Relaxed structures: Hf2WTiO8

Films of Hf2WTiO8 were cut with (010) or (100) faces. Each has the bulk's composition, and bare surfaces. Indices refer to the conventional cell of the ordered crystal (Cmm2). On the tetragonal axes of the simpler crystal in which Ti and W aren't told apart, (010) is of the type {110} and (100) is of the type {110}. The in-plane lattice was held at the bulk's, and all atoms relaxed.

Hf2WTiO8 (Cmm2), spin-polarized, relaxed in r2SCAN:
{"group": "Cmm2", "cell": {"a": 6.684, "b": 6.752, "c": 6.248}, "sites": [["Hf", "2a", 0, 0, 0.7521], ["Hf", "2b", 0, 0.5, 0.4936], ["O", "4d", 0.192, 0, 0.4923], ["O", "4d", 0.2027, 0, 0.0088], ["O", "4e", 0, 0.2963, 0.2387], ["O", "4e", 0, 0.3072, 0.7568], ["Ti", "2a", 0, 0, 0.2524], ["W", "2b", 0, 0.5, 0.0088]]}

The (010) surface of Hf2WTiO8 (Cmm2), 10.1 Å film, spin-polarized, relaxed in r2SCAN:
36
Lattice="6.2514 0 0 0 6.681 0 0 0 22.5221" pbc="T T F"
O 1.517 0 6.598
O 4.787 0 6.636
W 0.034 0 7.66
O 0.064 2.046 7.675
O 3.12 2.077 7.708
O 0.064 4.635 7.675
O 3.12 4.604 7.708
Hf 3.11 0 7.885
Ti 1.58 3.34 7.935
Hf 4.717 3.34 8.037
O 1.458 0 9.183
O 4.765 0 9.186
O 1.466 3.34 9.753
O 4.698 3.34 9.957
Ti 1.493 0 11.261
Hf 4.661 0 11.261
O 3.039 1.289 11.261
O 0.048 1.351 11.261
W 0.121 3.34 11.261
Hf 2.945 3.34 11.261
O 0.048 5.33 11.261
O 3.039 5.391 11.261
O 4.698 3.34 12.565
O 1.466 3.34 12.769
O 1.458 0 13.339
O 4.765 0 13.337
Hf 4.717 3.34 14.485
Hf 3.11 0 14.638
Ti 1.58 3.34 14.587
O 0.064 2.046 14.847
O 3.12 2.077 14.814
O 0.064 4.635 14.847
O 3.12 4.604 14.814
W 0.034 0 14.862
O 1.517 0 15.924
O 4.787 0 15.886

The (010) surface of Hf2WTiO8 (Cmm2), 10.1 Å film, spin-polarized, relaxed in PBEsol:
36
Lattice="6.1909 0 0 0 6.6838 0 0 0 22.5221" pbc="T T F"
O 1.499 0 6.588
O 4.741 0 6.624
W 0.041 0 7.676
O 0.06 2.027 7.681
O 3.097 2.069 7.699
O 3.097 4.615 7.699
O 0.06 4.656 7.681
Hf 3.095 0 7.874
Ti 1.569 3.342 7.938
Hf 4.671 3.342 8.045
O 1.427 0 9.185
O 4.738 0 9.181
O 1.424 3.342 9.756
O 4.655 3.342 9.966
Ti 1.489 0 11.261
Hf 4.623 0 11.261
O 3.007 1.29 11.261
O 0.042 1.358 11.261
W 0.112 3.342 11.261
Hf 2.907 3.342 11.261
O 0.042 5.325 11.261
O 3.007 5.394 11.261
O 4.655 3.342 12.556
O 1.424 3.342 12.766
O 1.427 0 13.337
O 4.738 0 13.341
Hf 4.671 3.342 14.478
Hf 3.095 0 14.648
Ti 1.569 3.342 14.584
W 0.041 0 14.846
O 0.06 2.027 14.841
O 3.097 2.069 14.823
O 3.097 4.615 14.823
O 0.06 4.656 14.841
O 1.499 0 15.935
O 4.741 0 15.898

The (100) surface of Hf2WTiO8 (Cmm2), 10.0 Å film, spin-polarized, relaxed in r2SCAN:
36
Lattice="6.748 0 0 0 6.2514 0 0 0 22.3995" pbc="T T F"
O 3.374 3.047 6.522
O 3.374 0.116 6.626
Ti 3.374 1.632 7.586
O 1.264 4.699 7.596
O 5.484 4.699 7.596
O 1.302 1.521 7.68
O 5.446 1.521 7.68
Hf 3.374 4.692 7.701
Hf 0 3.077 7.955
W 0 6.239 7.964
O 3.374 3.088 9.121
O 3.374 6.159 9.314
O 0 0.103 9.821
O 0 3.131 9.885
W 3.374 0.064 11.2
Ti 0 1.534 11.2
O 2.02 1.522 11.2
O 4.728 1.522 11.2
Hf 3.374 3.124 11.2
Hf 0 4.698 11.2
O 2.032 4.744 11.2
O 4.716 4.744 11.2
O 0 3.131 12.514
O 0 0.103 12.578
O 3.374 6.159 13.085
O 3.374 3.088 13.279
Hf 0 3.077 14.444
W 0 6.239 14.436
O 1.302 1.521 14.72
O 5.446 1.521 14.72
Hf 3.374 4.692 14.698
Ti 3.374 1.632 14.814
O 1.264 4.699 14.804
O 5.484 4.699 14.804
O 3.374 0.116 15.773
O 3.374 3.047 15.878

The (100) surface of Hf2WTiO8 (Cmm2), 10.0 Å film, spin-polarized, relaxed in PBEsol:
36
Lattice="6.7589 0 0 0 6.1909 0 0 0 22.3995" pbc="T T F"
O 3.379 3.007 6.537
O 3.379 0.104 6.608
Ti 3.379 1.59 7.6
O 1.265 4.66 7.573
O 5.494 4.66 7.573
O 1.298 1.483 7.659
O 5.461 1.483 7.659
Hf 3.379 4.644 7.71
Hf 0 3.048 7.955
W 0 6.176 7.97
O 3.379 3.052 9.136
O 3.379 6.129 9.29
O 0 0.137 9.813
O 0 3.104 9.886
W 3.379 0.079 11.2
Ti 0 1.529 11.2
O 2.011 1.477 11.2
O 4.748 1.477 11.2
Hf 3.379 3.098 11.2
Hf 0 4.664 11.2
O 2.032 4.732 11.2
O 4.727 4.732 11.2
O 0 3.104 12.513
O 0 0.137 12.587
O 3.379 6.129 13.109
O 3.379 3.052 13.264
Hf 0 3.048 14.445
W 0 6.176 14.429
O 1.298 1.483 14.74
O 5.461 1.483 14.74
Hf 3.379 4.644 14.689
Ti 3.379 1.59 14.8
O 1.265 4.66 14.826
O 5.494 4.66 14.826
O 3.379 0.104 15.792
O 3.379 3.007 15.863
